Relaxed structures: HfNb2Mo

Films of HfNb2Mo with (110) faces were cut to different thicknesses. Each has the bulk's composition, and bare surfaces. Indices refer to the conventional cell of the ordered crystal (P4/mmm). The in-plane lattice was held at the bulk's, and all atoms relaxed.

HfNb2Mo (P4/mmm), relaxed in r2SCAN+SOC:
{"group": "P4/mmm", "cell": {"a": 3.248, "c": 6.944}, "sites": [["Hf", "1a", 0, 0, 0], ["Mo", "1b", 0, 0, 0.5], ["Nb", "2h", 0.5, 0.5, 0.2771]]}

The (110) surface of HfNb2Mo (P4/mmm), 4.6 Å film, relaxed in r2SCAN:
8
Lattice="6.9533 0 0 0 4.5906 0 0 0 15.279" pbc="T T F"
Nb 1.953 0 6.624
Nb 5 0 6.624
Hf 0 2.295 6.599
Mo 3.477 2.295 6.605
Hf 0 0 8.68
Mo 3.477 0 8.674
Nb 1.953 2.295 8.655
Nb 5 2.295 8.655

The (110) surface of HfNb2Mo (P4/mmm), 4.6 Å film, relaxed in PBEsol:
8
Lattice="6.8631 0 0 0 4.5536 0 0 0 15.279" pbc="T T F"
Nb 1.908 0 6.622
Nb 4.955 0 6.622
Hf 0 2.277 6.577
Mo 3.432 2.277 6.618
Hf 0 0 8.702
Mo 3.432 0 8.661
Nb 1.908 2.277 8.657
Nb 4.955 2.277 8.657

The (110) surface of HfNb2Mo (P4/mmm), 4.6 Å film, relaxed in r2SCAN+SOC:
8
Lattice="6.9446 0 0 0 4.5928 0 0 0 15.279" pbc="T T F"
Nb 1.948 0 6.623
Nb 4.996 0 6.623
Hf 0 2.296 6.598
Mo 3.472 2.296 6.604
Hf 0 0 8.681
Mo 3.472 0 8.675
Nb 1.948 2.296 8.656
Nb 4.996 2.296 8.656

The (110) surface of HfNb2Mo (P4/mmm), 6.8 Å film, relaxed in r2SCAN:
12
Lattice="6.9533 0 0 0 4.5906 0 0 0 17.558" pbc="T T F"
Hf 0 2.295 6.512
Nb 1.992 0 6.564
Nb 4.962 0 6.564
Mo 3.477 2.295 6.591
Hf 0 0 8.779
Mo 3.477 0 8.779
Nb 1.853 2.295 8.779
Nb 5.1 2.295 8.779
Nb 1.992 0 10.994
Nb 4.962 0 10.994
Hf 0 2.295 11.046
Mo 3.477 2.295 10.967

The (110) surface of HfNb2Mo (P4/mmm), 6.8 Å film, relaxed in PBEsol:
12
Lattice="6.8631 0 0 0 4.5536 0 0 0 17.558" pbc="T T F"
Hf 0 2.277 6.508
Nb 1.945 0 6.573
Nb 4.918 0 6.573
Mo 3.432 2.277 6.612
Hf 0 0 8.779
Mo 3.432 0 8.779
Nb 1.819 2.277 8.779
Nb 5.044 2.277 8.779
Mo 3.432 2.277 10.946
Nb 1.945 0 10.985
Nb 4.918 0 10.985
Hf 0 2.277 11.05

The (110) surface of HfNb2Mo (P4/mmm), 6.8 Å film, relaxed in r2SCAN+SOC:
12
Lattice="6.9446 0 0 0 4.5928 0 0 0 17.558" pbc="T T F"
Hf 0 2.296 6.515
Nb 1.985 0 6.564
Nb 4.959 0 6.564
Mo 3.472 2.296 6.59
Hf 0 0 8.779
Mo 3.472 0 8.779
Nb 1.851 2.296 8.779
Nb 5.093 2.296 8.779
Nb 1.985 0 10.994
Nb 4.959 0 10.994
Hf 0 2.296 11.043
Mo 3.472 2.296 10.968

The (110) surface of HfNb2Mo (P4/mmm), 9.1 Å film, relaxed in r2SCAN:
16
Lattice="6.9533 0 0 0 4.5906 0 0 0 19.8371" pbc="T T F"
Hf 0 2.295 6.546
Nb 1.991 0 6.607
Nb 4.962 0 6.607
Mo 3.477 2.295 6.587
Hf 0 0 8.733
Nb 1.885 2.295 8.747
Nb 5.069 2.295 8.747
Mo 3.477 0 8.774
Nb 1.885 0 11.09
Nb 5.069 0 11.09
Hf 0 2.295 11.104
Mo 3.477 2.295 11.063
Nb 1.991 2.295 13.23
Nb 4.962 2.295 13.23
Hf 0 0 13.291
Mo 3.477 0 13.25

The (110) surface of HfNb2Mo (P4/mmm), 9.1 Å film, relaxed in PBEsol:
16
Lattice="6.8631 0 0 0 4.5536 0 0 0 19.8371" pbc="T T F"
Nb 1.947 0 6.621
Nb 4.916 0 6.621
Hf 0 2.277 6.558
Mo 3.432 2.277 6.619
Hf 0 0 8.736
Mo 3.432 0 8.783
Nb 1.85 2.277 8.758
Nb 5.013 2.277 8.758
Nb 1.85 0 11.079
Nb 5.013 0 11.079
Hf 0 2.277 11.102
Mo 3.432 2.277 11.054
Mo 3.432 0 13.218
Nb 1.947 2.277 13.216
Nb 4.916 2.277 13.216
Hf 0 0 13.279

The (110) surface of HfNb2Mo (P4/mmm), 9.1 Å film, relaxed in r2SCAN+SOC:
16
Lattice="6.9446 0 0 0 4.5928 0 0 0 19.8371" pbc="T T F"
Hf 0 2.296 6.546
Nb 1.986 0 6.606
Nb 4.958 0 6.606
Mo 3.472 2.296 6.587
Hf 0 0 8.735
Nb 1.881 2.296 8.747
Nb 5.064 2.296 8.747
Mo 3.472 0 8.774
Nb 1.881 0 11.09
Nb 5.064 0 11.09
Hf 0 2.296 11.102
Mo 3.472 2.296 11.063
Nb 1.986 2.296 13.231
Nb 4.958 2.296 13.231
Hf 0 0 13.291
Mo 3.472 0 13.25
